Relaxed structures: GeS

The amount of In in GeS was varied, by putting it in place of one Ge atom in cells of 32, 16 and 8 atoms. In each cell the atoms and the lattice relaxed.

In substituting for Ge in GeS (Pnma), 6.25% In, relaxed in rev-vdW-DF2 (VASP):
32
Lattice="-0.0249 7.3435 4.3438 -0.0249 -7.3435 4.3438 10.5353 0 -0.0599" pbc="T T T"
In 1.066 0.918 0.543
Ge 6.518 0.918 1.557
S 8.956 -2.764 2.128
S 8.927 0.918 2.185
S 1.533 -1.038 2.263
S 1.533 2.874 2.263
Ge 4.001 -4.605 2.721
Ge 3.924 -0.941 2.695
Ge 3.924 2.777 2.695
Ge 9.245 -4.622 3.692
Ge 9.224 -0.932 3.776
Ge 9.224 2.768 3.776
S 3.696 -6.426 4.309
S 6.866 -4.602 4.296
S 3.7 -2.778 4.345
S 6.813 -0.929 4.282
S 3.683 0.918 4.307
S 6.813 2.765 4.282
S 3.7 4.614 4.345
S 6.866 6.438 4.296
Ge 1.298 0.918 4.846
Ge 1.292 -2.74 4.905
Ge 1.292 4.576 4.905
Ge 6.519 -2.749 5.904
Ge 6.478 0.918 5.877
Ge 6.519 4.585 5.904
S 8.889 0.918 6.416
S 8.931 -2.744 6.472
S 1.572 -0.889 6.478
S 1.572 2.725 6.478
Ge 3.976 -0.903 7.065
Ge 9.221 -0.886 8.036

In substituting for Ge in GeS (Pnma), 12.5% In, relaxed in rev-vdW-DF2 (VASP):
16
Lattice="-0.0434 3.6985 4.2414 -0.0434 -3.6985 4.2414 10.7739 0 -0.1024" pbc="T T T"
Ge 6.68 0.925 1.511
S 9.117 0.925 2.063
S 1.552 -1.008 2.206
Ge 4.007 -0.922 2.589
Ge 9.364 -0.933 3.655
Ge 9.364 2.783 3.655
S 6.974 -0.922 4.14
S 6.974 2.771 4.14
S 3.95 -2.774 4.167
S 3.724 0.925 4.255
In 1.288 -2.774 4.58
Ge 1.319 0.925 4.782
Ge 6.662 0.925 5.757
S 9.051 0.925 6.264
S 1.508 -0.841 6.447
Ge 3.963 -0.927 6.83

In substituting for Ge in GeS (Pnma), 25% In, relaxed in rev-vdW-DF2 (VASP) (doubtful):
8
Lattice="0 3.7456 0 -0.073 0 4.1314 10.9217 0 -0.1726" pbc="T T T"
S 4.029 0.936 -0.056
In 1.351 0.936 0.237
Ge 6.771 0.936 1.457
S 9.195 0.936 1.963
S 1.518 2.809 2.211
Ge 4.037 2.809 2.468
Ge 9.439 2.809 3.568
S 7.056 2.809 3.988
